Relaxed structures from a DFT study of interstitial Mg in MoSe2 (P63/mmc)

They can include metastable forms and reference structures, such as a clean host or a free molecule. Learned potentials proposed many of the starting structures, and made any amorphous part.

A periodic cell (MgMo18Se36, charge +2), relaxed in r2SCAN+rVV10:
55
Lattice="9.916 0 0 4.958 8.5875 0 0 0 13.0926" pbc="T T T"
Se 1.677 0.975 1.716
Se 4.96 0.962 1.675
Se 8.24 0.979 1.714
Se 3.309 3.822 1.674
Se 6.612 3.822 1.671
Se 9.918 3.827 1.678
Se 4.962 6.652 1.715
Se 8.268 6.683 1.678
Se 11.568 6.683 1.677
Mo 3.323 1.921 3.337
Mo 6.59 1.921 3.339
Mo 4.956 4.75 3.339
Mo 8.258 4.771 3.336
Mo 11.57 4.771 3.335
Mo 9.914 7.638 3.334
Mo 9.914 1.925 3.353
Mo 6.621 7.627 3.353
Mo 13.208 7.629 3.351
Se 1.663 0.964 4.995
Se 4.959 0.96 4.998
Se 8.256 0.964 4.996
Se 3.308 3.82 4.998
Se 6.612 3.821 5
Se 9.918 3.829 4.997
Se 4.959 6.673 4.996
Se 8.272 6.681 4.997
Se 11.565 6.681 4.995
Se 3.309 1.907 8.091
Se 6.603 1.907 8.091
Se 9.915 1.914 8.09
Se 4.956 4.759 8.091
Se 8.262 4.767 8.086
Se 11.565 4.766 8.086
Se 6.618 7.624 8.09
Se 9.913 7.627 8.087
Se 13.21 7.623 8.091
Mo 1.666 0.959 9.735
Mo 8.253 0.961 9.733
Mo 9.918 3.837 9.747
Mo 4.96 6.663 9.733
Mo 8.284 6.667 9.748
Mo 11.55 6.666 9.748
Mo 4.96 0.949 9.751
Mo 3.303 3.817 9.751
Mo 6.616 3.817 9.751
Se 3.307 1.904 11.408
Se 6.605 1.905 11.408
Se 9.913 1.934 11.371
Se 4.956 4.761 11.408
Se 8.262 4.765 11.415
Se 11.565 4.766 11.412
Se 6.634 7.611 11.373
Se 9.914 7.625 11.411
Se 13.195 7.613 11.369
Mg 14.87 8.585 13.09

A periodic cell (MgMo18Se36), relaxed in r2SCAN+rVV10:
55
Lattice="9.916 0 0 4.958 8.5875 0 0 0 13.0926" pbc="T T T"
Se 1.687 0.977 1.713
Se 4.965 0.97 1.682
Se 8.24 0.971 1.714
Se 3.321 3.819 1.686
Se 6.599 3.816 1.695
Se 9.915 3.824 1.683
Se 4.954 6.659 1.708
Se 8.265 6.679 1.687
Se 11.559 6.68 1.693
Mo 8.256 4.764 3.345
Mo 11.574 4.753 3.344
Mo 9.902 7.653 3.347
Mo 3.335 1.925 3.368
Mo 6.592 1.918 3.374
Mo 9.916 1.92 3.358
Mo 4.955 4.763 3.376
Mo 6.617 7.635 3.358
Mo 13.211 7.632 3.363
Se 1.661 0.965 5.013
Se 4.962 0.957 5.028
Se 8.267 0.961 5.019
Se 3.312 3.825 5.028
Se 6.609 3.822 5.024
Se 9.916 3.825 5.004
Se 4.963 6.69 5.02
Se 8.268 6.675 5.008
Se 11.554 6.673 5.003
Se 3.32 1.915 8.083
Se 6.606 1.913 8.078
Se 9.911 1.897 8.065
Se 4.958 4.763 8.082
Se 8.265 4.766 8.063
Se 11.561 4.762 8.058
Se 6.607 7.626 8.066
Se 9.911 7.631 8.058
Se 13.212 7.623 8.073
Mo 4.972 0.935 9.739
Mo 1.662 0.955 9.723
Mo 8.257 0.954 9.727
Mo 3.299 3.835 9.742
Mo 6.617 3.823 9.741
Mo 9.919 3.824 9.71
Mo 4.958 6.668 9.729
Mo 8.281 6.67 9.713
Mo 11.538 6.662 9.718
Se 3.314 1.907 11.393
Se 6.609 1.909 11.399
Se 9.92 1.927 11.378
Se 4.959 4.763 11.403
Se 8.275 4.771 11.391
Se 11.552 4.768 11.4
Se 6.634 7.618 11.372
Se 9.909 7.618 11.404
Se 13.186 7.611 11.372
Mg 14.871 8.587 13.09

A periodic cell (MgMo18Se36, charge +1, atomic moments summing to 0.8 μB), relaxed in r2SCAN+rVV10:
55
Lattice="9.916 0 0 4.958 8.5875 0 0 0 13.0926" pbc="T T T"
Se 1.683 0.976 1.714
Se 4.963 0.966 1.679
Se 8.239 0.974 1.713
Se 3.314 3.821 1.68
Se 6.606 3.819 1.682
Se 9.916 3.826 1.679
Se 4.958 6.656 1.71
Se 8.267 6.681 1.681
Se 11.564 6.682 1.684
Mo 8.257 4.769 3.339
Mo 11.571 4.763 3.338
Mo 9.908 7.643 3.34
Mo 3.329 1.923 3.353
Mo 6.591 1.92 3.357
Mo 9.915 1.922 3.353
Mo 4.956 4.755 3.358
Mo 6.62 7.631 3.354
Mo 13.208 7.63 3.356
Se 1.662 0.964 5.001
Se 4.961 0.958 5.013
Se 8.262 0.963 5.006
Se 3.309 3.823 5.013
Se 6.61 3.821 5.012
Se 9.916 3.827 4.999
Se 4.961 6.682 5.006
Se 8.269 6.678 5.002
Se 11.56 6.677 4.999
Se 3.314 1.911 8.087
Se 6.604 1.91 8.085
Se 9.912 1.906 8.08
Se 4.957 4.76 8.087
Se 8.263 4.766 8.074
Se 11.564 4.764 8.073
Se 6.612 7.625 8.079
Se 9.912 7.63 8.073
Se 13.211 7.623 8.085
Mo 4.965 0.944 9.746
Mo 1.665 0.957 9.73
Mo 8.254 0.957 9.732
Mo 3.303 3.824 9.748
Mo 6.616 3.819 9.747
Mo 9.918 3.832 9.728
Mo 4.959 6.665 9.732
Mo 8.282 6.668 9.729
Mo 11.544 6.664 9.733
Se 3.31 1.906 11.402
Se 6.607 1.906 11.405
Se 9.916 1.931 11.376
Se 4.957 4.762 11.407
Se 8.268 4.769 11.404
Se 11.559 4.766 11.406
Se 6.634 7.614 11.373
Se 9.911 7.622 11.406
Se 13.19 7.612 11.371
Mg 14.872 8.586 13.09

A periodic cell (MgMo38Se76), relaxed in r2SCAN+rVV10:
115
Lattice="-11.5687 -8.5875 0 -13.2214 5.725 0 -6.6107 0 -13.0926" pbc="T T T"
Se -14.857 -4.761 -11.45
Se -23.138 -1.899 -11.451
Se -16.494 -7.612 -11.402
Se -24.796 -4.757 -11.441
Se -21.496 -4.762 -11.436
Se -18.178 -4.768 -11.435
Se -26.431 -1.891 -11.438
Se -19.83 -1.913 -11.444
Se -16.519 -1.915 -11.448
Se -13.211 -1.898 -11.448
Se -9.915 -1.903 -11.435
Se -21.482 0.947 -11.441
Se -18.179 0.945 -11.439
Se -24.778 0.964 -11.443
Se -14.88 0.963 -11.448
Se -11.578 0.968 -11.444
Se -8.292 0.974 -11.397
Se -19.833 3.789 -11.398
Se -16.525 3.823 -11.436
Mo -18.18 -6.664 -9.755
Mo -14.84 -6.646 -9.752
Mo -26.446 -3.801 -9.777
Mo -23.142 -3.798 -9.781
Mo -19.834 -3.817 -9.778
Mo -16.513 -3.821 -9.782
Mo -13.216 -3.808 -9.784
Mo -21.488 -0.954 -9.784
Mo -18.173 -0.957 -9.785
Mo -8.27 -0.952 -9.751
Mo -24.779 -0.944 -9.78
Mo -14.871 -0.945 -9.791
Mo -11.565 -0.935 -9.779
Mo -23.127 1.913 -9.777
Mo -19.831 1.883 -9.752
Mo -16.53 1.911 -9.78
Mo -13.227 1.914 -9.786
Mo -9.945 1.926 -9.753
Mo -18.173 4.769 -9.754
Se -16.512 -7.621 -8.103
Se -21.496 -4.755 -8.108
Se -18.175 -4.757 -8.112
Se -14.856 -4.75 -8.105
Se -11.562 -4.76 -8.121
Se -26.425 -1.897 -8.108
Se -23.136 -1.901 -8.116
Se -19.827 -1.908 -8.126
Se -16.517 -1.908 -8.13
Se -13.218 -1.897 -8.128
Se -9.926 -1.906 -8.108
Se -21.487 0.944 -8.11
Se -18.173 0.939 -8.113
Se -14.876 0.958 -8.126
Se -11.586 0.965 -8.107
Se -8.272 0.967 -8.099
Se -19.832 3.808 -8.095
Se -16.519 3.815 -8.109
Se -13.226 3.825 -8.126
Se -18.175 -6.687 -4.967
Se -14.882 -6.677 -4.983
Se -11.568 -6.67 -4.997
Se -23.128 -3.829 -4.995
Se -19.814 -3.827 -4.986
Se -16.524 -3.82 -4.967
Se -13.228 -3.802 -4.979
Se -9.914 -3.806 -4.982
Se -21.475 -0.956 -4.984
Se -18.183 -0.965 -4.965
Se -14.884 -0.955 -4.963
Se -11.574 -0.954 -4.967
Se -8.265 -0.961 -4.977
Se -4.976 -0.965 -4.985
Se -19.838 1.898 -4.972
Se -16.545 1.888 -4.988
Se -13.225 1.895 -4.98
Se -9.905 1.893 -4.984
Se -14.888 4.759 -4.99
Mo -13.227 -7.631 -3.339
Mo -21.455 -4.788 -3.339
Mo -18.174 -4.777 -3.307
Mo -14.87 -4.773 -3.313
Mo -8.273 -4.775 -3.316
Mo -11.569 -4.746 -3.34
Mo -23.131 -1.91 -3.342
Mo -19.836 -1.927 -3.313
Mo -16.529 -1.917 -3.302
Mo -13.228 -1.905 -3.307
Mo -9.913 -1.908 -3.309
Mo -6.622 -1.918 -3.313
Mo -18.184 0.946 -3.309
Mo -8.259 0.936 -3.312
Mo -4.954 0.939 -3.315
Mo -14.888 0.959 -3.311
Mo -11.567 0.954 -3.315
Mo -16.561 3.784 -3.341
Mo -13.22 3.802 -3.338
Se -14.876 -6.685 -1.657
Se -11.567 -6.651 -1.694
Se -23.109 -3.836 -1.695
Se -13.222 -3.807 -1.654
Se -9.918 -3.809 -1.651
Se -21.485 -0.96 -1.658
Se -4.97 -0.971 -1.655
Se -13.222 1.906 -1.658
Se -9.905 1.9 -1.657
Se -6.605 1.895 -1.652
Se -14.907 4.749 -1.691
Se -19.822 -3.83 -1.648
Se -16.52 -3.825 -1.644
Se -6.622 -3.826 -1.649
Se -18.189 -0.964 -1.644
Se -8.263 -0.963 -1.642
Se -14.882 -0.947 -1.644
Se -11.571 -0.949 -1.649
Se -16.543 1.899 -1.642
Mg -0.001 0 0

A periodic cell (MgMo38Se76, charge +1, atomic moments summing to 0.8 μB), relaxed in r2SCAN+rVV10:
115
Lattice="-11.5687 -8.5875 0 -13.2214 5.725 0 -6.6107 0 -13.0926" pbc="T T T"
Se -14.856 -4.757 -11.453
Se -23.137 -1.902 -11.457
Se -19.83 -1.914 -11.451
Se -16.52 -1.915 -11.455
Se -13.213 -1.897 -11.455
Se -24.779 0.963 -11.451
Se -14.883 0.961 -11.455
Se -16.493 -7.611 -11.402
Se -24.797 -4.759 -11.45
Se -21.497 -4.758 -11.446
Se -18.177 -4.767 -11.441
Se -26.428 -1.895 -11.446
Se -9.916 -1.903 -11.441
Se -21.485 0.943 -11.448
Se -18.177 0.94 -11.447
Se -11.583 0.967 -11.45
Se -8.294 0.976 -11.399
Se -19.833 3.784 -11.399
Se -16.526 3.821 -11.441
Mo -18.179 -6.662 -9.76
Mo -14.837 -6.65 -9.766
Mo -26.445 -3.804 -9.785
Mo -23.142 -3.803 -9.79
Mo -19.834 -3.817 -9.786
Mo -16.515 -3.818 -9.788
Mo -13.214 -3.804 -9.792
Mo -21.486 -0.957 -9.791
Mo -18.173 -0.96 -9.792
Mo -8.273 -0.955 -9.758
Mo -24.779 -0.946 -9.79
Mo -14.872 -0.948 -9.797
Mo -11.566 -0.938 -9.788
Mo -23.128 1.913 -9.786
Mo -19.83 1.875 -9.766
Mo -16.532 1.91 -9.787
Mo -13.23 1.915 -9.793
Mo -9.948 1.931 -9.768
Mo -18.17 4.767 -9.759
Se -16.51 -7.62 -8.113
Se -21.497 -4.755 -8.119
Se -18.175 -4.757 -8.119
Se -14.855 -4.751 -8.117
Se -11.563 -4.762 -8.131
Se -26.424 -1.897 -8.119
Se -23.136 -1.903 -8.127
Se -19.828 -1.909 -8.132
Se -16.518 -1.908 -8.135
Se -13.219 -1.896 -8.134
Se -9.926 -1.906 -8.117
Se -21.488 0.942 -8.12
Se -18.173 0.938 -8.12
Se -14.878 0.956 -8.133
Se -11.587 0.965 -8.12
Se -8.277 0.968 -8.111
Se -19.833 3.802 -8.11
Se -16.519 3.814 -8.117
Se -13.226 3.824 -8.132
Se -18.175 -6.686 -4.96
Se -14.882 -6.676 -4.976
Se -11.568 -6.665 -4.983
Se -23.123 -3.83 -4.982
Se -19.813 -3.828 -4.973
Se -16.522 -3.819 -4.959
Se -13.227 -3.8 -4.973
Se -9.913 -3.804 -4.973
Se -21.474 -0.956 -4.976
Se -18.182 -0.966 -4.959
Se -14.883 -0.955 -4.958
Se -11.572 -0.953 -4.961
Se -8.265 -0.96 -4.966
Se -4.976 -0.965 -4.974
Se -19.838 1.899 -4.962
Se -16.546 1.888 -4.976
Se -13.225 1.895 -4.974
Se -9.904 1.893 -4.973
Se -14.89 4.758 -4.98
Mo -13.231 -7.63 -3.334
Mo -21.452 -4.793 -3.325
Mo -18.171 -4.778 -3.3
Mo -14.868 -4.772 -3.306
Mo -8.272 -4.775 -3.307
Mo -11.57 -4.738 -3.326
Mo -23.128 -1.907 -3.335
Mo -19.834 -1.924 -3.305
Mo -16.529 -1.915 -3.296
Mo -13.228 -1.903 -3.301
Mo -9.914 -1.906 -3.301
Mo -6.621 -1.916 -3.303
Mo -18.187 0.942 -3.301
Mo -8.259 0.94 -3.303
Mo -4.955 0.942 -3.308
Mo -14.886 0.956 -3.305
Mo -11.567 0.954 -3.307
Mo -16.563 3.787 -3.327
Mo -13.222 3.799 -3.333
Se -14.875 -6.683 -1.652
Se -11.568 -6.646 -1.694
Se -23.107 -3.839 -1.694
Se -21.485 -0.959 -1.651
Se -13.223 1.904 -1.652
Se -14.907 4.748 -1.691
Se -19.817 -3.83 -1.643
Se -16.518 -3.824 -1.638
Se -13.224 -3.803 -1.645
Se -9.916 -3.805 -1.644
Se -6.621 -3.826 -1.642
Se -18.187 -0.965 -1.638
Se -8.264 -0.96 -1.636
Se -4.973 -0.968 -1.647
Se -14.88 -0.948 -1.638
Se -11.57 -0.948 -1.642
Se -16.544 1.895 -1.64
Se -9.904 1.895 -1.647
Se -6.603 1.897 -1.643
Mg -0.001 0 0

A periodic cell (MgMo38Se76, charge +2), relaxed in r2SCAN+rVV10:
115
Lattice="-11.5687 -8.5875 0 -13.2214 5.725 0 -6.6107 0 -13.0926" pbc="T T T"
Se -24.798 -4.762 -11.452
Se -23.137 -1.905 -11.456
Se -19.831 -1.915 -11.452
Se -16.521 -1.914 -11.454
Se -13.215 -1.896 -11.454
Se -24.781 0.963 -11.453
Se -14.884 0.959 -11.453
Se -16.493 -7.611 -11.398
Se -21.497 -4.754 -11.45
Se -18.177 -4.766 -11.443
Se -14.857 -4.753 -11.45
Se -26.424 -1.9 -11.449
Se -9.917 -1.905 -11.443
Se -21.489 0.939 -11.45
Se -18.174 0.936 -11.45
Se -11.589 0.965 -11.45
Se -8.295 0.977 -11.398
Se -19.832 3.781 -11.398
Se -16.525 3.818 -11.442
Mo -18.178 -6.659 -9.761
Mo -14.84 -6.656 -9.781
Mo -26.445 -3.808 -9.786
Mo -23.142 -3.807 -9.792
Mo -19.834 -3.818 -9.787
Mo -16.519 -3.817 -9.787
Mo -13.213 -3.803 -9.793
Mo -21.486 -0.959 -9.792
Mo -18.174 -0.962 -9.792
Mo -14.873 -0.95 -9.795
Mo -8.277 -0.958 -9.761
Mo -24.781 -0.948 -9.792
Mo -11.568 -0.942 -9.788
Mo -23.131 1.912 -9.788
Mo -19.831 1.872 -9.78
Mo -16.533 1.908 -9.787
Mo -13.232 1.915 -9.792
Mo -9.948 1.932 -9.781
Mo -18.165 4.766 -9.761
Se -16.508 -7.62 -8.12
Se -21.496 -4.758 -8.125
Se -18.176 -4.758 -8.118
Se -14.856 -4.755 -8.124
Se -11.563 -4.763 -8.132
Se -26.427 -1.898 -8.124
Se -23.136 -1.904 -8.129
Se -19.831 -1.91 -8.132
Se -16.52 -1.908 -8.132
Se -13.22 -1.897 -8.133
Se -9.924 -1.907 -8.119
Se -21.486 0.942 -8.125
Se -18.176 0.939 -8.123
Se -14.879 0.955 -8.132
Se -11.585 0.966 -8.125
Se -8.28 0.968 -8.12
Se -19.832 3.799 -8.12
Se -16.52 3.814 -8.118
Se -13.225 3.824 -8.131
Se -18.176 -6.687 -4.962
Se -14.881 -6.677 -4.975
Se -11.569 -6.662 -4.974
Se -23.121 -3.831 -4.973
Se -19.816 -3.829 -4.968
Se -16.522 -3.818 -4.961
Se -13.224 -3.802 -4.971
Se -9.915 -3.805 -4.969
Se -21.476 -0.956 -4.974
Se -18.181 -0.966 -4.96
Se -14.881 -0.955 -4.961
Se -11.57 -0.953 -4.961
Se -8.265 -0.959 -4.964
Se -4.974 -0.965 -4.97
Se -19.838 1.9 -4.961
Se -16.545 1.892 -4.969
Se -13.225 1.895 -4.975
Se -9.905 1.895 -4.968
Se -14.893 4.757 -4.973
Mo -13.235 -7.628 -3.333
Mo -21.452 -4.795 -3.312
Mo -18.168 -4.779 -3.301
Mo -14.868 -4.771 -3.306
Mo -8.27 -4.775 -3.306
Mo -11.57 -4.735 -3.313
Mo -23.124 -1.905 -3.332
Mo -19.833 -1.921 -3.305
Mo -16.527 -1.913 -3.298
Mo -13.226 -1.901 -3.301
Mo -9.915 -1.904 -3.301
Mo -6.62 -1.915 -3.301
Mo -18.188 0.94 -3.3
Mo -8.258 0.944 -3.301
Mo -4.956 0.945 -3.307
Mo -14.882 0.954 -3.306
Mo -11.567 0.955 -3.306
Mo -16.561 3.793 -3.313
Mo -13.223 3.796 -3.333
Se -14.875 -6.681 -1.651
Se -11.569 -6.644 -1.696
Se -23.106 -3.839 -1.695
Se -21.483 -0.959 -1.651
Se -13.224 1.903 -1.651
Se -14.908 4.748 -1.695
Se -19.811 -3.828 -1.643
Se -16.517 -3.822 -1.64
Se -13.226 -3.799 -1.643
Se -9.912 -3.802 -1.643
Se -6.62 -3.826 -1.641
Se -18.186 -0.967 -1.639
Se -8.264 -0.958 -1.637
Se -4.977 -0.963 -1.644
Se -14.879 -0.949 -1.64
Se -11.57 -0.948 -1.641
Se -16.544 1.89 -1.643
Se -9.904 1.891 -1.643
Se -6.602 1.899 -1.641
Mg -0.001 -0.001 0

A periodic cell (MgMo18Se36, charge +2), relaxed in HSE06:
55
Lattice="9.916 0 0 4.958 8.5875 0 0 0 13.0926" pbc="T T T"
Se 1.673 0.971 1.733
Se 4.959 0.961 1.694
Se 8.244 0.975 1.73
Se 3.308 3.822 1.694
Se 6.612 3.822 1.691
Se 9.917 3.827 1.698
Se 4.961 6.657 1.731
Se 8.268 6.682 1.698
Se 11.567 6.683 1.698
Mo 3.32 1.919 3.332
Mo 6.59 1.919 3.333
Mo 9.912 1.923 3.349
Mo 4.955 4.751 3.333
Mo 8.257 4.77 3.333
Mo 11.568 4.771 3.333
Mo 6.619 7.627 3.348
Mo 9.913 7.637 3.332
Mo 13.207 7.628 3.347
Se 1.664 0.964 4.971
Se 4.959 0.962 4.974
Se 8.254 0.964 4.972
Se 3.309 3.819 4.975
Se 6.609 3.819 4.975
Se 9.917 3.828 4.974
Se 4.958 6.672 4.973
Se 8.27 6.68 4.974
Se 11.565 6.681 4.974
Se 3.309 1.907 8.112
Se 6.603 1.908 8.112
Se 9.915 1.915 8.113
Se 4.957 4.76 8.112
Se 8.264 4.768 8.111
Se 11.565 4.768 8.112
Se 6.619 7.624 8.114
Se 9.914 7.626 8.112
Se 13.21 7.623 8.115
Mo 1.667 0.96 9.739
Mo 8.255 0.961 9.738
Mo 4.962 6.665 9.738
Mo 4.961 0.951 9.754
Mo 3.305 3.817 9.753
Mo 6.616 3.818 9.753
Mo 9.919 3.837 9.753
Mo 8.284 6.668 9.753
Mo 11.553 6.668 9.754
Se 3.307 1.905 11.388
Se 6.606 1.905 11.388
Se 9.913 1.929 11.355
Se 4.957 4.761 11.388
Se 8.261 4.765 11.395
Se 11.566 4.766 11.392
Se 6.63 7.614 11.356
Se 9.914 7.627 11.391
Se 13.2 7.616 11.353
Mg 14.871 8.586 13.09

A periodic cell (MgMo18Se36, charge +1, net moment 1 μB), relaxed in HSE06:
55
Lattice="9.916 0 0 4.958 8.5875 0 0 0 13.0926" pbc="T T T"
Se 1.682 0.975 1.736
Se 4.961 0.965 1.701
Se 8.238 0.973 1.735
Se 3.313 3.82 1.702
Se 6.604 3.818 1.704
Se 9.915 3.825 1.701
Se 4.956 6.655 1.732
Se 8.265 6.68 1.702
Se 11.562 6.681 1.705
Mo 8.258 4.769 3.339
Mo 11.571 4.764 3.338
Mo 9.908 7.643 3.34
Mo 3.329 1.923 3.353
Mo 6.592 1.92 3.357
Mo 9.915 1.922 3.353
Mo 4.956 4.755 3.358
Mo 6.62 7.631 3.354
Mo 13.209 7.63 3.356
Se 1.661 0.963 4.979
Se 4.96 0.957 4.991
Se 8.261 0.962 4.984
Se 3.308 3.822 4.992
Se 6.609 3.82 4.99
Se 9.915 3.826 4.978
Se 4.96 6.681 4.984
Se 8.268 6.677 4.981
Se 11.558 6.676 4.978
Se 3.315 1.912 8.109
Se 6.605 1.911 8.107
Se 9.913 1.907 8.102
Se 4.958 4.761 8.108
Se 8.264 4.767 8.096
Se 11.566 4.765 8.094
Se 6.614 7.625 8.101
Se 9.913 7.631 8.095
Se 13.213 7.624 8.107
Mo 4.965 0.944 9.746
Mo 1.665 0.957 9.73
Mo 8.254 0.957 9.732
Mo 3.302 3.824 9.748
Mo 6.616 3.819 9.747
Mo 9.918 3.832 9.728
Mo 4.959 6.665 9.732
Mo 8.282 6.667 9.729
Mo 11.544 6.663 9.733
Se 13.191 7.612 11.35
Se 3.311 1.907 11.38
Se 6.608 1.907 11.384
Se 9.918 1.932 11.354
Se 4.959 4.763 11.385
Se 8.269 4.77 11.382
Se 11.56 4.768 11.384
Se 6.635 7.615 11.351
Se 9.912 7.623 11.385
Mg 14.872 8.586 13.09

A periodic cell (MgMo18Se36), relaxed in HSE06:
55
Lattice="9.916 0 0 4.958 8.5875 0 0 0 13.0926" pbc="T T T"
Se 1.683 0.974 1.732
Se 4.965 0.97 1.705
Se 8.241 0.968 1.732
Se 3.322 3.819 1.709
Se 6.598 3.815 1.718
Se 9.914 3.824 1.707
Se 4.953 6.663 1.727
Se 8.264 6.678 1.711
Se 11.559 6.68 1.717
Mo 8.255 4.763 3.345
Mo 11.572 4.752 3.343
Mo 9.9 7.652 3.347
Mo 3.333 1.924 3.365
Mo 6.592 1.917 3.371
Mo 9.914 1.917 3.353
Mo 4.955 4.762 3.374
Mo 6.613 7.634 3.354
Mo 13.212 7.633 3.359
Se 1.66 0.964 4.987
Se 4.963 0.958 5.002
Se 8.266 0.961 4.994
Se 3.313 3.824 5.001
Se 6.607 3.821 4.998
Se 9.916 3.823 4.979
Se 4.962 6.689 4.996
Se 8.267 6.676 4.982
Se 11.555 6.674 4.977
Se 3.319 1.914 8.109
Se 6.607 1.912 8.104
Se 9.911 1.898 8.09
Se 4.958 4.765 8.107
Se 8.267 4.767 8.088
Se 11.561 4.763 8.085
Se 6.607 7.627 8.092
Se 9.911 7.63 8.084
Se 13.213 7.623 8.1
Mo 4.974 0.936 9.739
Mo 1.661 0.955 9.727
Mo 8.26 0.954 9.732
Mo 3.301 3.836 9.743
Mo 6.618 3.824 9.741
Mo 9.919 3.825 9.712
Mo 4.96 6.671 9.734
Mo 8.281 6.671 9.715
Mo 11.54 6.663 9.721
Se 3.315 1.908 11.369
Se 6.609 1.909 11.375
Se 9.921 1.924 11.359
Se 4.959 4.764 11.379
Se 8.276 4.773 11.368
Se 11.552 4.768 11.377
Se 6.632 7.62 11.354
Se 9.909 7.618 11.381
Se 13.19 7.613 11.353
Mg 9.913 -0.001 13.09

A periodic cell (MgMo18Se36, charge +2), relaxed in DD-RSH-CAM:
55
Lattice="9.916 0 0 4.958 8.5875 0 0 0 13.0926" pbc="T T T"
Se 1.676 0.974 1.737
Se 4.959 0.961 1.695
Se 8.239 0.978 1.735
Se 3.308 3.821 1.695
Se 6.611 3.821 1.692
Se 9.916 3.827 1.699
Se 4.961 6.651 1.736
Se 8.267 6.682 1.698
Se 11.567 6.682 1.698
Mo 3.323 1.921 3.337
Mo 6.59 1.921 3.339
Mo 4.956 4.75 3.339
Mo 8.258 4.771 3.336
Mo 11.57 4.771 3.335
Mo 9.914 7.638 3.334
Mo 9.914 1.925 3.353
Mo 6.621 7.627 3.353
Mo 13.208 7.629 3.351
Se 1.662 0.963 4.974
Se 4.958 0.96 4.977
Se 8.255 0.963 4.975
Se 3.307 3.819 4.977
Se 6.611 3.82 4.979
Se 9.917 3.829 4.976
Se 4.957 6.673 4.975
Se 8.271 6.68 4.976
Se 11.564 6.68 4.974
Se 3.31 1.907 8.112
Se 6.604 1.908 8.111
Se 9.916 1.915 8.111
Se 4.958 4.76 8.112
Se 8.263 4.768 8.107
Se 11.566 4.767 8.107
Se 6.619 7.625 8.111
Se 9.914 7.628 8.108
Se 13.211 7.624 8.112
Mo 1.666 0.959 9.735
Mo 8.253 0.961 9.733
Mo 9.918 3.837 9.747
Mo 4.96 6.663 9.733
Mo 8.284 6.667 9.748
Mo 11.55 6.666 9.748
Mo 4.96 0.949 9.751
Mo 3.303 3.817 9.751
Mo 6.616 3.817 9.751
Se 13.196 7.614 11.348
Se 3.308 1.905 11.388
Se 6.606 1.906 11.388
Se 9.914 1.935 11.351
Se 4.957 4.761 11.388
Se 8.263 4.766 11.395
Se 11.566 4.767 11.391
Se 6.635 7.612 11.352
Se 9.915 7.626 11.39
Mg 14.87 8.585 13.09

A periodic cell (MgMo18Se36, charge +1, net moment 1 μB), relaxed in DD-RSH-CAM:
55
Lattice="9.916 0 0 4.958 8.5875 0 0 0 13.0926" pbc="T T T"
Se 1.682 0.975 1.735
Se 4.962 0.965 1.7
Se 8.238 0.973 1.734
Se 3.313 3.82 1.701
Se 6.604 3.818 1.703
Se 9.915 3.825 1.7
Se 4.957 6.655 1.731
Se 8.265 6.68 1.702
Se 11.563 6.681 1.705
Mo 8.257 4.769 3.339
Mo 11.571 4.763 3.338
Mo 9.908 7.643 3.34
Mo 3.329 1.923 3.353
Mo 6.591 1.92 3.357
Mo 9.915 1.922 3.353
Mo 4.956 4.755 3.358
Mo 6.62 7.631 3.354
Mo 13.208 7.63 3.356
Se 1.661 0.964 4.98
Se 4.96 0.957 4.992
Se 8.261 0.962 4.985
Se 3.308 3.822 4.992
Se 6.609 3.82 4.991
Se 9.915 3.827 4.978
Se 4.96 6.681 4.985
Se 8.268 6.677 4.981
Se 11.559 6.676 4.978
Se 3.315 1.911 8.108
Se 6.605 1.911 8.106
Se 9.913 1.907 8.101
Se 4.958 4.761 8.108
Se 8.264 4.767 8.095
Se 11.566 4.765 8.094
Se 6.613 7.625 8.1
Se 9.913 7.631 8.094
Se 13.213 7.624 8.106
Mo 4.965 0.944 9.746
Mo 1.665 0.957 9.73
Mo 8.254 0.957 9.732
Mo 3.303 3.824 9.748
Mo 6.616 3.819 9.747
Mo 9.918 3.832 9.728
Mo 4.959 6.665 9.732
Mo 8.282 6.668 9.729
Mo 11.544 6.664 9.733
Se 3.311 1.906 11.381
Se 6.608 1.907 11.385
Se 9.918 1.932 11.355
Se 4.958 4.763 11.386
Se 8.269 4.77 11.383
Se 11.56 4.767 11.385
Se 6.635 7.615 11.352
Se 9.912 7.623 11.386
Se 13.191 7.612 11.35
Mg 14.872 8.586 13.09

A periodic cell (MgMo18Se36), relaxed in DD-RSH-CAM:
55
Lattice="9.916 0 0 4.958 8.5875 0 0 0 13.0926" pbc="T T T"
Se 1.686 0.976 1.734
Se 4.964 0.969 1.703
Se 8.239 0.97 1.735
Se 3.32 3.819 1.707
Se 6.598 3.815 1.716
Se 9.914 3.823 1.704
Se 4.953 6.659 1.729
Se 8.264 6.678 1.708
Se 11.559 6.679 1.714
Mo 8.257 4.764 3.345
Mo 11.574 4.753 3.344
Mo 9.902 7.653 3.347
Mo 3.335 1.925 3.368
Mo 6.592 1.918 3.374
Mo 9.916 1.92 3.358
Mo 4.955 4.763 3.376
Mo 6.617 7.635 3.358
Mo 13.211 7.632 3.363
Se 1.66 0.964 4.992
Se 4.961 0.956 5.007
Se 8.266 0.96 4.998
Se 3.311 3.824 5.007
Se 6.607 3.821 5.003
Se 9.915 3.824 4.984
Se 4.962 6.689 5
Se 8.267 6.675 4.987
Se 11.553 6.672 4.983
Se 3.321 1.915 8.104
Se 6.607 1.913 8.098
Se 9.912 1.898 8.086
Se 4.959 4.764 8.103
Se 8.266 4.766 8.084
Se 11.562 4.763 8.079
Se 6.608 7.627 8.087
Se 9.912 7.631 8.079
Se 13.214 7.623 8.094
Mo 4.972 0.935 9.739
Mo 1.662 0.955 9.723
Mo 8.257 0.954 9.727
Mo 3.299 3.835 9.742
Mo 6.617 3.823 9.741
Mo 9.919 3.824 9.71
Mo 4.958 6.668 9.729
Mo 8.281 6.67 9.713
Mo 11.538 6.662 9.718
Se 3.315 1.908 11.372
Se 6.61 1.909 11.378
Se 9.921 1.928 11.357
Se 4.96 4.764 11.383
Se 8.276 4.772 11.37
Se 11.553 4.769 11.379
Se 6.635 7.619 11.352
Se 9.91 7.619 11.383
Se 13.188 7.612 11.351
Mg 14.871 8.587 13.09
